Crystal record: LuSc3Au4Sn4 (P-43m)

LuSc3Au4Sn4 was built from ScAuSn (F-43m) by replacing 25% of the Sc by Lu in an ordered pattern.

Method
PBE: plane-wave DFT (our DFT code), gave the structure
HSE06: hybrid DFT (VASP), at the PBE geometry
PET-OMAD-S: machine-learned potential, relaxed for itself
r2SCAN+rVV10: meta-GGA DFT (our DFT code), relaxed for itself

Computing times, on virtual CPUs of a shared Intel Xeon (Granite Rapids) server
Method | k-points | One run
PBE (our DFT code) | 4×4×4 | 67 s on 1 CPU
r2SCAN+rVV10 (our DFT code) | 4×4×4 | 71 s on 1 CPU
HSE06 (VASP) | 2×2×2 | not given
PET-OMAD-S | n/a | under 1 s on 1 CPU
One run is the wall time to compute the 12-atom cell from scratch, at fixed geometry with those k-points, plus any analysis of its bands, orbitals and charges, which differs between methods.

Properties
Property | Method and value
Band gap (eV) | PBE gives 0.14, HSE06 gives 0.30, r2SCAN+rVV10 gives 0.22
Formation energy (eV/atom) | PBE gives −0.773, PET-OMAD-S gives −0.819, r2SCAN+rVV10 gives −0.873
Volume per atom (Å³) | PBE gives 23.42, PET-OMAD-S gives 22.43, r2SCAN+rVV10 gives 22.61
Bulk modulus (GPa) | PBE gives 88, PET-OMAD-S gives 93, r2SCAN+rVV10 gives 103
Shear modulus (GPa) | PBE gives 43, PET-OMAD-S gives 42, r2SCAN+rVV10 gives 52
Debye temperature from elasticity (K) | PBE gives 251, PET-OMAD-S gives 245, r2SCAN+rVV10 gives 273

The PBE gap is so narrow that the bands may be crossed or inverted.

Stability
At 0 K, PBE finds no imaginary vibration at the zone centre.

Structure
data_LuSc3Au4Sn4
_symmetry_space_group_name_H-M 'P-43m'
_symmetry_Int_Tables_number 215
_cell_length_a 6.551
_cell_length_b 6.551
_cell_length_c 6.551
_cell_angle_alpha 90
_cell_angle_beta 90
_cell_angle_gamma 90
loop_
_atom_site_label
_atom_site_fract_x
_atom_site_fract_y
_atom_site_fract_z
Lu1 0.5 0.5 0.5
Sc1 0 0 0.5
Sn1 0 0 0
Sn2 0 0.5 0.5
Au1 0.2467 0.2467 0.2467